Relaxed structures: LaSc2NO2

Films of LaSc2NO2 with (11-20) faces were cut to different thicknesses. Each has the bulk's composition, and bare surfaces. Indices refer to the conventional cell of the ordered crystal (P-3m1). The in-plane lattice was held at the bulk's, and all atoms relaxed.

LaSc2NO2 (P-3m1), relaxed in PBEsol:
{"group": "P-3m1", "cell": {"a": 3.218, "c": 8.394}, "sites": [["La", "1a", 0, 0, 0], ["N", "1b", 0, 0, 0.5], ["O", "2d", "1/3", "2/3", 0.7874], ["Sc", "2d", "1/3", "2/3", 0.3501]]}

The (11-20) surface of LaSc2NO2 (P-3m1), 4.8 Å film, relaxed in r2SCAN:
18
Lattice="8.526 0 0 0 5.6081 0 0 0 16.2183" pbc="T T F"
La 0 2.804 5.562
Sc 5.362 1.13 6.532
Sc 3.164 4.478 6.532
O 1.296 1.408 6.685
N 4.263 2.804 6.671
O 7.23 4.2 6.685
La 0 0 8.109
N 4.263 0 8.109
O 6.568 1.653 8.109
Sc 2.785 1.954 8.109
Sc 5.741 3.654 8.109
O 1.958 3.955 8.109
O 1.296 1.408 9.534
N 4.263 2.804 9.547
O 7.23 4.2 9.534
Sc 5.362 1.13 9.686
Sc 3.164 4.478 9.686
La 0 2.804 10.657

The (11-20) surface of LaSc2NO2 (P-3m1), 4.8 Å film, relaxed in PBEsol:
18
Lattice="8.3945 0 0 0 5.5739 0 0 0 16.2183" pbc="T T F"
La 0 2.787 5.612
Sc 5.302 1.104 6.553
Sc 3.092 4.47 6.553
O 1.284 1.369 6.673
N 4.197 2.787 6.667
O 7.111 4.205 6.673
La 0 0 8.109
N 4.197 0 8.109
O 6.492 1.655 8.109
Sc 2.771 1.937 8.109
Sc 5.623 3.637 8.109
O 1.903 3.919 8.109
O 1.284 1.369 9.546
O 7.111 4.205 9.546
N 4.197 2.787 9.552
Sc 5.302 1.104 9.665
Sc 3.092 4.47 9.665
La 0 2.787 10.606

The (11-20) surface of LaSc2NO2 (P-3m1), 6.4 Å film, relaxed in r2SCAN:
24
Lattice="8.526 0 0 0 5.6081 0 0 0 17.8274" pbc="T T F"
La 0 2.804 6.188
O 1.754 0.839 6.605
O 6.772 4.769 6.605
Sc 5.597 1.049 6.668
N 4.263 2.804 6.7
Sc 2.929 4.559 6.668
La 0 0 8.03
N 4.263 0 7.956
Sc 2.949 1.8 7.97
Sc 5.577 3.808 7.97
O 6.713 1.924 8.095
O 1.813 3.684 8.095
O 1.813 0.88 9.733
O 6.713 4.729 9.733
La 0 2.804 9.797
Sc 5.577 1.004 9.857
N 4.263 2.804 9.872
Sc 2.949 4.604 9.857
N 4.263 0 11.127
Sc 2.929 1.755 11.159
O 6.772 1.965 11.222
O 1.754 3.643 11.222
Sc 5.597 3.853 11.159
La 0 0 11.639

The (11-20) surface of LaSc2NO2 (P-3m1), 6.4 Å film, relaxed in PBEsol:
24
Lattice="8.3945 0 0 0 5.5739 0 0 0 17.8274" pbc="T T F"
La 0 2.787 6.283
O 1.704 0.842 6.586
O 6.691 4.732 6.586
Sc 5.5 1.028 6.691
N 4.197 2.787 6.71
Sc 2.894 4.546 6.691
La 0 0 8.039
N 4.197 0 7.983
Sc 2.888 1.798 7.99
Sc 5.506 3.775 7.99
O 6.655 1.909 8.078
O 1.739 3.665 8.078
O 1.739 0.878 9.75
O 6.655 4.696 9.75
Sc 5.506 0.989 9.837
La 0 2.787 9.788
N 4.197 2.787 9.845
Sc 2.888 4.585 9.837
N 4.197 0 11.118
Sc 2.894 1.759 11.137
Sc 5.5 3.815 11.137
O 6.691 1.945 11.241
O 1.704 3.629 11.241
La 0 0 11.544

The (11-20) surface of LaSc2NO2 (P-3m1), 8.0 Å film, relaxed in r2SCAN:
30
Lattice="8.526 0 0 0 5.6081 0 0 0 19.4365" pbc="T T F"
La 0 2.804 6.134
O 1.705 0.904 6.637
Sc 5.573 1.052 6.641
Sc 2.953 4.556 6.641
O 6.821 4.704 6.637
N 4.263 2.804 6.668
La 0 0 7.998
N 4.263 0 8.037
Sc 2.975 1.843 8.049
Sc 5.552 3.765 8.049
O 6.709 1.895 8.087
O 1.817 3.713 8.087
O 1.815 0.896 9.718
Sc 5.53 0.959 9.718
La 0 2.804 9.718
N 4.263 2.804 9.718
Sc 2.996 4.649 9.718
O 6.711 4.712 9.718
O 6.709 1.895 11.349
O 1.817 3.713 11.349
La 0 0 11.439
N 4.263 0 11.4
Sc 2.975 1.843 11.387
Sc 5.552 3.765 11.387
O 1.705 0.904 12.799
Sc 5.573 1.052 12.796
N 4.263 2.804 12.769
Sc 2.953 4.556 12.796
O 6.821 4.704 12.799
La 0 2.804 13.303

The (11-20) surface of LaSc2NO2 (P-3m1), 8.0 Å film, relaxed in PBEsol:
30
Lattice="8.3945 0 0 0 5.5739 0 0 0 19.4365" pbc="T T F"
La 0 2.787 6.213
O 1.647 0.922 6.629
O 6.748 4.652 6.629
Sc 5.476 1.039 6.668
N 4.197 2.787 6.676
Sc 2.919 4.535 6.668
La 0 0 8.012
N 4.197 0 8.055
Sc 2.923 1.836 8.071
O 6.655 1.892 8.076
O 1.74 3.682 8.076
Sc 5.471 3.738 8.071
O 1.749 0.901 9.718
Sc 5.453 0.95 9.718
La 0 2.787 9.718
N 4.197 2.787 9.718
Sc 2.942 4.624 9.718
O 6.645 4.673 9.718
La 0 0 11.424
N 4.197 0 11.381
Sc 2.923 1.836 11.365
O 6.655 1.892 11.36
O 1.74 3.682 11.36
Sc 5.471 3.738 11.365
O 1.647 0.922 12.807
Sc 5.476 1.039 12.769
N 4.197 2.787 12.761
Sc 2.919 4.535 12.769
O 6.748 4.652 12.807
La 0 2.787 13.224

The (11-20) surface of LaSc2NO2 (P-3m1), 9.7 Å film, relaxed in r2SCAN:
36
Lattice="8.526 0 0 0 5.6081 0 0 0 21.0456" pbc="T T F"
La 0 2.804 6.201
O 1.788 0.818 6.611
O 6.738 4.79 6.611
Sc 5.593 1.035 6.654
N 4.263 2.804 6.682
Sc 2.933 4.573 6.654
La 0 0 7.975
N 4.263 0 8.03
Sc 2.966 1.828 8.007
Sc 5.56 3.78 8.007
O 6.696 1.901 8.097
O 1.83 3.707 8.097
O 1.837 0.92 9.729
La 0 2.804 9.677
O 6.689 4.688 9.729
Sc 5.541 0.957 9.775
N 4.263 2.804 9.786
Sc 2.985 4.651 9.775
N 4.263 0 11.26
Sc 2.985 1.847 11.271
O 6.689 1.884 11.316
O 1.837 3.724 11.316
Sc 5.541 3.761 11.271
La 0 0 11.369
O 1.83 0.903 12.949
O 6.696 4.705 12.949
Sc 5.56 0.976 13.038
N 4.263 2.804 13.015
Sc 2.966 4.632 13.038
La 0 2.804 13.071
N 4.263 0 14.364
Sc 2.933 1.769 14.391
O 6.738 1.986 14.434
O 1.788 3.622 14.434
Sc 5.593 3.839 14.391
La 0 0 14.845

The (11-20) surface of LaSc2NO2 (P-3m1), 9.7 Å film, relaxed in PBEsol:
36
Lattice="8.3945 0 0 0 5.5739 0 0 0 21.0456" pbc="T T F"
La 0 2.787 6.272
O 1.72 0.833 6.602
O 6.674 4.741 6.602
Sc 5.497 1.023 6.684
N 4.197 2.787 6.689
Sc 2.897 4.551 6.684
La 0 0 7.998
Sc 2.911 1.824 8.036
Sc 5.484 3.75 8.036
N 4.197 0 8.051
O 6.645 1.893 8.089
O 1.75 3.681 8.089
O 1.768 0.918 9.726
La 0 2.787 9.688
O 6.626 4.656 9.726
Sc 5.459 0.95 9.774
N 4.197 2.787 9.773
Sc 2.935 4.624 9.774
N 4.197 0 11.273
Sc 2.935 1.837 11.271
O 6.626 1.869 11.319
O 1.768 3.705 11.319
Sc 5.459 3.737 11.271
La 0 0 11.358
O 1.75 0.894 12.957
Sc 5.484 0.963 13.009
La 0 2.787 13.048
N 4.197 2.787 12.994
Sc 2.911 4.611 13.009
O 6.645 4.68 12.957
N 4.197 0 14.356
Sc 2.897 1.764 14.362
O 6.674 1.954 14.443
O 1.72 3.62 14.443
Sc 5.497 3.81 14.362
La 0 0 14.773
